Relaxed structures: ScZrRuIr

In ScZrRuIr, one Sc atom in 8 was replaced by Nb, Hf or W. All runs used one cell of 32 atoms, in which the atoms and the lattice relaxed.

ScZrRuIr (F-43m), relaxed in HSE06:
{"group": "F-43m", "cell": {"a": 6.462}, "sites": [["Ir", "4c", 0.25, 0.25, 0.25], ["Ru", "4d", 0.25, 0.25, 0.75], ["Sc", "4a", 0, 0, 0], ["Zr", "4b", 0, 0, 0.5]]}

Nb substituting for Sc in ScZrRuIr (F-43m), 1 in 8, relaxed in r2SCAN:
{"group": "F-43m", "cell": {"a": 12.948}, "sites": [["Ir", "16e", 0.1239, 0.1239, 0.8761], ["Ir", "16e", 0.1258, 0.1258, 0.3742], ["Nb", "4a", 0, 0, 0], ["Ru", "16e", 0.1221, 0.1221, 0.1221], ["Ru", "16e", 0.1253, 0.1253, 0.6253], ["Sc", "4b", 0, 0, 0.5], ["Sc", "24g", 0.0004, 0.25, 0.75], ["Zr", "4c", 0.25, 0.25, 0.25], ["Zr", "4d", 0.25, 0.25, 0.75], ["Zr", "24f", 0, 0, 0.2511]]}

Nb substituting for Sc in ScZrRuIr (F-43m), 1 in 8, relaxed in PBEsol:
{"group": "F-43m", "cell": {"a": 12.848}, "sites": [["Ir", "16e", 0.124, 0.124, 0.876], ["Ir", "16e", 0.1258, 0.1258, 0.3742], ["Nb", "4a", 0, 0, 0], ["Ru", "16e", 0.1224, 0.1224, 0.1224], ["Ru", "16e", 0.1253, 0.1253, 0.6253], ["Sc", "4b", 0, 0, 0.5], ["Sc", "24g", 0.0003, 0.25, 0.75], ["Zr", "4c", 0.25, 0.25, 0.25], ["Zr", "4d", 0.25, 0.25, 0.75], ["Zr", "24f", 0, 0, 0.2511]]}

Nb substituting for Sc in ScZrRuIr (F-43m), 1 in 8, relaxed in r2SCAN+SOC:
{"group": "F-43m", "cell": {"a": 12.949}, "sites": [["Ir", "16e", 0.1237, 0.1237, 0.8763], ["Ir", "16e", 0.1258, 0.1258, 0.3742], ["Nb", "4a", 0, 0, 0], ["Ru", "16e", 0.1222, 0.1222, 0.1222], ["Ru", "16e", 0.1253, 0.1253, 0.6253], ["Sc", "4b", 0, 0, 0.5], ["Sc", "24g", 0.0003, 0.25, 0.75], ["Zr", "4c", 0.25, 0.25, 0.25], ["Zr", "4d", 0.25, 0.25, 0.75], ["Zr", "24f", 0, 0, 0.2512]]}

Nb substituting for Sc in ScZrRuIr (F-43m), 1 in 8, relaxed in HSE06:
{"group": "F-43m", "cell": {"a": 12.912}, "sites": [["Ir", "16e", 0.1236, 0.1236, 0.8764], ["Ir", "16e", 0.1258, 0.1258, 0.3742], ["Nb", "4a", 0, 0, 0], ["Ru", "16e", 0.1222, 0.1222, 0.1222], ["Ru", "16e", 0.1252, 0.1252, 0.6252], ["Sc", "4b", 0, 0, 0.5], ["Sc", "24g", 0.0003, 0.25, 0.75], ["Zr", "4c", 0.25, 0.25, 0.25], ["Zr", "4d", 0.25, 0.25, 0.75], ["Zr", "24f", 0, 0, 0.2513]]}

Hf substituting for Sc in ScZrRuIr (F-43m), 1 in 8, relaxed in r2SCAN:
{"group": "F-43m", "cell": {"a": 12.963}, "sites": [["Hf", "4a", 0, 0, 0], ["Ir", "16e", 0.1245, 0.1245, 0.8755], ["Ir", "16e", 0.1253, 0.1253, 0.3747], ["Ru", "16e", 0.1243, 0.1243, 0.1243], ["Ru", "16e", 0.1252, 0.1252, 0.6252], ["Sc", "4b", 0, 0, 0.5], ["Sc", "24g", 0.0001, 0.25, 0.75], ["Zr", "4c", 0.25, 0.25, 0.25], ["Zr", "4d", 0.25, 0.25, 0.75], ["Zr", "24f", 0, 0, 0.2513]]}

Hf substituting for Sc in ScZrRuIr (F-43m), 1 in 8, relaxed in PBEsol:
{"group": "F-43m", "cell": {"a": 12.862}, "sites": [["Hf", "4a", 0, 0, 0], ["Ir", "16e", 0.1246, 0.1246, 0.8754], ["Ir", "16e", 0.1252, 0.1252, 0.3748], ["Ru", "16e", 0.1244, 0.1244, 0.1244], ["Ru", "16e", 0.1252, 0.1252, 0.6252], ["Sc", "4b", 0, 0, 0.5], ["Sc", "24g", 0.0001, 0.25, 0.75], ["Zr", "4c", 0.25, 0.25, 0.25], ["Zr", "4d", 0.25, 0.25, 0.75], ["Zr", "24f", 0, 0, 0.2513]]}

Hf substituting for Sc in ScZrRuIr (F-43m), 1 in 8, relaxed in r2SCAN+SOC:
{"group": "F-43m", "cell": {"a": 12.963}, "sites": [["Hf", "4a", 0, 0, 0], ["Ir", "16e", 0.1244, 0.1244, 0.8756], ["Ir", "16e", 0.1253, 0.1253, 0.3747], ["Ru", "16e", 0.1243, 0.1243, 0.1243], ["Ru", "16e", 0.1252, 0.1252, 0.6252], ["Sc", "4b", 0, 0, 0.5], ["Sc", "24g", 0.0001, 0.25, 0.75], ["Zr", "4c", 0.25, 0.25, 0.25], ["Zr", "4d", 0.25, 0.25, 0.75], ["Zr", "24f", 0, 0, 0.2512]]}

Hf substituting for Sc in ScZrRuIr (F-43m), 1 in 8, relaxed in HSE06:
{"group": "F-43m", "cell": {"a": 12.932}, "sites": [["Hf", "4a", 0, 0, 0], ["Ir", "16e", 0.1245, 0.1245, 0.8755], ["Ir", "16e", 0.1253, 0.1253, 0.3747], ["Ru", "16e", 0.1243, 0.1243, 0.1243], ["Ru", "16e", 0.1252, 0.1252, 0.6252], ["Sc", "4b", 0, 0, 0.5], ["Sc", "24g", 0.0001, 0.25, 0.75], ["Zr", "4c", 0.25, 0.25, 0.25], ["Zr", "4d", 0.25, 0.25, 0.75], ["Zr", "24f", 0, 0, 0.2514]]}

W substituting for Sc in ScZrRuIr (F-43m), 1 in 8, relaxed in r2SCAN:
{"group": "F-43m", "cell": {"a": 12.928}, "sites": [["Ir", "16e", 0.1244, 0.1244, 0.8756], ["Ir", "16e", 0.1261, 0.1261, 0.3739], ["Ru", "16e", 0.1212, 0.1212, 0.1212], ["Ru", "16e", 0.1249, 0.1249, 0.6249], ["Sc", "4b", 0, 0, 0.5], ["Sc", "24g", 0.0004, 0.25, 0.75], ["W", "4a", 0, 0, 0], ["Zr", "4c", 0.25, 0.25, 0.25], ["Zr", "4d", 0.25, 0.25, 0.75], ["Zr", "24f", 0, 0, 0.2496]]}

W substituting for Sc in ScZrRuIr (F-43m), 1 in 8, relaxed in PBEsol:
{"group": "F-43m", "cell": {"a": 12.83}, "sites": [["Ir", "16e", 0.1242, 0.1242, 0.8758], ["Ir", "16e", 0.126, 0.126, 0.374], ["Ru", "16e", 0.1216, 0.1216, 0.1216], ["Ru", "16e", 0.1251, 0.1251, 0.6251], ["Sc", "4b", 0, 0, 0.5], ["Sc", "24g", 0.0004, 0.25, 0.75], ["W", "4a", 0, 0, 0], ["Zr", "4c", 0.25, 0.25, 0.25], ["Zr", "4d", 0.25, 0.25, 0.75], ["Zr", "24f", 0, 0, 0.2498]]}

W substituting for Sc in ScZrRuIr (F-43m), 1 in 8, relaxed in r2SCAN+SOC:
{"group": "F-43m", "cell": {"a": 12.929}, "sites": [["Ir", "16e", 0.1241, 0.1241, 0.8759], ["Ir", "16e", 0.126, 0.126, 0.374], ["Ru", "16e", 0.1215, 0.1215, 0.1215], ["Ru", "16e", 0.125, 0.125, 0.625], ["Sc", "4b", 0, 0, 0.5], ["Sc", "24g", 0.0004, 0.25, 0.75], ["W", "4a", 0, 0, 0], ["Zr", "4c", 0.25, 0.25, 0.25], ["Zr", "4d", 0.25, 0.25, 0.75], ["Zr", "24f", 0, 0, 0.2496]]}

W substituting for Sc in ScZrRuIr (F-43m), 1 in 8, relaxed in HSE06:
{"group": "F-43m", "cell": {"a": 12.881}, "sites": [["Ir", "16e", 0.1257, 0.1257, 0.3743], ["Ir", "16e", 0.1263, 0.1263, 0.8737], ["Ru", "16e", 0.1239, 0.1239, 0.1239], ["Ru", "16e", 0.1247, 0.1247, 0.6247], ["Sc", "4b", 0, 0, 0.5], ["Sc", "24g", 0.0002, 0.25, 0.75], ["W", "4a", 0, 0, 0], ["Zr", "4c", 0.25, 0.25, 0.25], ["Zr", "4d", 0.25, 0.25, 0.75], ["Zr", "24f", 0, 0, 0.2463]]}
